Computed properties of Th3As4 (R-3m)

This crystal was modelled from Th3N4 (R-3m) by replacing N by As.

Method
Our DFT code relaxed the cell in PBEsol, with our DFT code's soft PAW datasets, plane waves to 420 eV, Gaussian smearing of 0.1 eV. That geometry also served for mTASK (VASP). A copy was also relaxed with the machine-learned potential PET-OMat-S.

Computing times, on virtual CPUs of a shared AMD EPYC server
Method | k-points | One run
PBEsol (our DFT code) | 9×9×9 | 69 s on 1 CPU
mTASK (VASP) | 9×9×9 | not given
HSE06 (our DFT code) | 5×5×5 | 78 s on 4 CPUs
PET-OMat-S | n/a | 1.9 s on 1 CPU
One run is the wall time to compute the 7-atom cell from scratch, at fixed geometry with those k-points, plus any analysis of its bands, orbitals and charges, which differs between methods.

The cell's proportions changed by 24% as it relaxed. Spin-orbit coupling is left out of the properties listed below, though the crystal holds Th. mTASK is a more strongly nonlocal form of the meta-GGA TASK, made for the gaps of low-dimensional materials. The density of states is a broadened average over interpolated bands, and can be 20% or more from the value at the Fermi level itself.

Structure
{"space_group": "R-3m (No. 166, hexagonal axes)", "abc_angstrom": [4.832, 4.832, 27.143], "angles": [90, 90, 120], "sites": [["As", "6c", 0, 0, 0.1235], ["As", "6c", 0, 0, 0.3762], ["Th", "3a", 0, 0, 0], ["Th", "6c", 0, 0, 0.23]]}

Properties
Property | Method and value
Band gap (eV) | PBEsol gives 0.00, mTASK gives 0.41
Formation energy (eV/atom) | PBEsol gives −1.041, PET-OMat-S gives −1.041
Volume per atom (Å³) | PBEsol gives 26.13, PET-OMat-S gives 27.28
Bulk modulus (GPa) | PBEsol gives 80, PET-OMat-S gives 69
Density of states at E_F (states/eV per atom) | PBEsol gives 0.35
Shear modulus (GPa) | PBEsol gives 18, PET-OMat-S gives 14

It has no band gap in PBEsol. r2SCAN in our DFT code has no result, as it relaxes the crystal to another structure. r2SCAN in the program VASP has no result, as it relaxes the crystal to another structure.

Stability
At 0 K, PBEsol finds no imaginary vibration at the zone centre, though PET-OMat-S finds a vibration that is very soft or unstable.